Crystal record: HfTiV4Mo2N4 (Pmn21)

HfTiV4Mo2N4 was modelled from TiV2MoN2 (Imm2; itself made from Ti2N by substitution) by making a 2 + 2 superlattice of Ti and Hf (010) planes ({100} on the underlying tetragonal axes).

Structure relaxed by r2SCAN in the program VASP. Relaxed separately: PBEsol (VASP) and the machine-learned potential PET-OMAD-S.

Computing times, on virtual CPUs of a shared Intel Xeon server
Method | k-points | One run
r2SCAN (VASP) | 7×4×4 | not given
r2SCAN (GPAW) | 7×4×4 | 90 min on 8 CPUs
PBEsol (VASP) | 7×4×4 | not given
PET-OMAD-S | n/a | under 1 s on 1 CPU
One run is the wall time to compute the 24-atom cell from scratch, at fixed geometry with those k-points, plus any analysis of its bands, orbitals and charges, which differs between methods.

The density of states is a broadened average over interpolated bands, and can be 20% or more from the value at the Fermi level itself. The k-mesh alone can make changes of about 3% in the density of states, so its trend here is hardly resolved.

Formation energy (eV/atom): r2SCAN gives −0.896, PBEsol gives −0.925, PET-OMAD-S gives −0.935
Volume per atom (Å³): r2SCAN gives 11.56, PBEsol gives 11.43, PET-OMAD-S gives 11.55
Bulk modulus (GPa): PET-OMAD-S gives 180
Density of states within 0.4 eV of E_F (states/eV per atom): r2SCAN gives 0.60, PBEsol gives 0.71

It has no band gap in r2SCAN, and the states at the Fermi level are mainly V d.

At 0 K, PET-OMAD-S finds no imaginary vibration in a supercell of 48 atoms.

data_HfTiV4Mo2N4
_symmetry_space_group_name_H-M 'Pmn21'
_symmetry_Int_Tables_number 31
_cell_length_a 4.182
_cell_length_b 8.465
_cell_length_c 7.841
_cell_angle_alpha 90
_cell_angle_beta 90
_cell_angle_gamma 90
loop_
_atom_site_label
_atom_site_fract_x
_atom_site_fract_y
_atom_site_fract_z
N1 0 0.1246 0.2466
N2 0 0.6245 0.2467
N3 0 0.8732 0.0068
N4 0 0.3765 0.0029
Hf1 0 0.8737 0.7356
Ti1 0 0.3766 0.7445
V1 0 0.1316 0.5022
V2 0 0.6189 0.4972
V3 0 0.1283 0.981
V4 0 0.6227 0.9903
Mo1 0 0.8723 0.275
Mo2 0 0.3771 0.2712